Relaxed structures: Rb2MgIBr3

Hydrostatic pressure was applied to Rb2MgIBr3. The atoms and the lattice relaxed at each pressure.

Rb2MgIBr3 (Immm), relaxed in PBEsol (GPAW):
{"group": "Immm", "cell": {"a": 5.339, "b": 5.708, "c": 16.856}, "sites": [["Br", "2b", 0, 0.5, 0.5], ["Br", "4i", 0, 0, 0.1569], ["I", "2d", 0, 0.5, 0], ["Mg", "2a", 0, 0, 0], ["Rb", "4i", 0, 0, 0.3558]]}

Rb2MgIBr3 (Immm), relaxed in r2SCAN (VASP):
{"group": "Immm", "cell": {"a": 5.361, "b": 5.749, "c": 17.088}, "sites": [["Br", "2b", 0, 0.5, 0.5], ["Br", "4i", 0, 0, 0.1562], ["I", "2d", 0, 0.5, 0], ["Mg", "2a", 0, 0, 0], ["Rb", "4i", 0, 0, 0.3549]]}

Rb2MgIBr3 (Immm), at 1.5 GPa, relaxed in HSE06 (VASP):
{"group": "Immm", "cell": {"a": 5.244, "b": 5.611, "c": 16.781}, "sites": [["Br", "2b", 0, 0.5, 0.5], ["Br", "4i", 0, 0, 0.1581], ["I", "2d", 0, 0.5, 0], ["Mg", "2a", 0, 0, 0], ["Rb", "4i", 0, 0, 0.354]]}

Rb2MgIBr3 (Immm), at 1.5 GPa, relaxed in PBEsol (GPAW):
{"group": "Immm", "cell": {"a": 5.195, "b": 5.548, "c": 16.557}, "sites": [["Br", "2b", 0, 0.5, 0.5], ["Br", "4i", 0, 0, 0.1595], ["I", "2d", 0, 0.5, 0], ["Mg", "2a", 0, 0, 0], ["Rb", "4i", 0, 0, 0.3549]]}

Rb2MgIBr3 (Immm), at 3 GPa, relaxed in HSE06 (VASP):
{"group": "Immm", "cell": {"a": 5.137, "b": 5.49, "c": 16.546}, "sites": [["Br", "2b", 0, 0.5, 0.5], ["Br", "4i", 0, 0, 0.1599], ["I", "2d", 0, 0.5, 0], ["Mg", "2a", 0, 0, 0], ["Rb", "4i", 0, 0, 0.3537]]}

Rb2MgIBr3 (Immm), at 3 GPa, relaxed in PBEsol (GPAW):
{"group": "Immm", "cell": {"a": 5.096, "b": 5.435, "c": 16.326}, "sites": [["Br", "2b", 0, 0.5, 0.5], ["Br", "4i", 0, 0, 0.161], ["I", "2d", 0, 0.5, 0], ["Mg", "2a", 0, 0, 0], ["Rb", "4i", 0, 0, 0.3547]]}

Rb2MgIBr3 (Immm), at 3 GPa, relaxed in r2SCAN (VASP):
{"group": "Immm", "cell": {"a": 5.118, "b": 5.474, "c": 16.572}, "sites": [["Br", "2b", 0, 0.5, 0.5], ["Br", "4i", 0, 0, 0.1604], ["I", "2d", 0, 0.5, 0], ["Mg", "2a", 0, 0, 0], ["Rb", "4i", 0, 0, 0.3538]]}

Rb2MgIBr3 (Immm), at 4.5 GPa, relaxed in HSE06 (VASP):
{"group": "Immm", "cell": {"a": 5.055, "b": 5.397, "c": 16.349}, "sites": [["Br", "2b", 0, 0.5, 0.5], ["Br", "4i", 0, 0, 0.1611], ["I", "2d", 0, 0.5, 0], ["Mg", "2a", 0, 0, 0], ["Rb", "4i", 0, 0, 0.3537]]}

Rb2MgIBr3 (Immm), at 4.5 GPa, relaxed in PBEsol (GPAW):
{"group": "Immm", "cell": {"a": 5.018, "b": 5.347, "c": 16.136}, "sites": [["Br", "2b", 0, 0.5, 0.5], ["Br", "4i", 0, 0, 0.1622], ["I", "2d", 0, 0.5, 0], ["Mg", "2a", 0, 0, 0], ["Rb", "4i", 0, 0, 0.3547]]}

Rb2MgIBr3 (Immm), at 4.5 GPa, relaxed in r2SCAN (VASP):
{"group": "Immm", "cell": {"a": 5.041, "b": 5.386, "c": 16.379}, "sites": [["Br", "2b", 0, 0.5, 0.5], ["Br", "4i", 0, 0, 0.1616], ["I", "2d", 0, 0.5, 0], ["Mg", "2a", 0, 0, 0], ["Rb", "4i", 0, 0, 0.3537]]}

Rb2MgIBr3 (Immm), at 6 GPa, relaxed in HSE06 (VASP):
{"group": "Immm", "cell": {"a": 4.989, "b": 5.322, "c": 16.177}, "sites": [["Br", "2b", 0, 0.5, 0.5], ["Br", "4i", 0, 0, 0.1621], ["I", "2d", 0, 0.5, 0], ["Mg", "2a", 0, 0, 0], ["Rb", "4i", 0, 0, 0.3538]]}

Rb2MgIBr3 (Immm), at 6 GPa, relaxed in PBEsol (GPAW):
{"group": "Immm", "cell": {"a": 4.954, "b": 5.274, "c": 15.973}, "sites": [["Br", "2b", 0, 0.5, 0.5], ["Br", "4i", 0, 0, 0.1631], ["I", "2d", 0, 0.5, 0], ["Mg", "2a", 0, 0, 0], ["Rb", "4i", 0, 0, 0.3548]]}

Rb2MgIBr3 (Immm), at 6 GPa, relaxed in r2SCAN (VASP):
{"group": "Immm", "cell": {"a": 4.978, "b": 5.313, "c": 16.212}, "sites": [["Br", "2b", 0, 0.5, 0.5], ["Br", "4i", 0, 0, 0.1625], ["I", "2d", 0, 0.5, 0], ["Mg", "2a", 0, 0, 0], ["Rb", "4i", 0, 0, 0.3538]]}
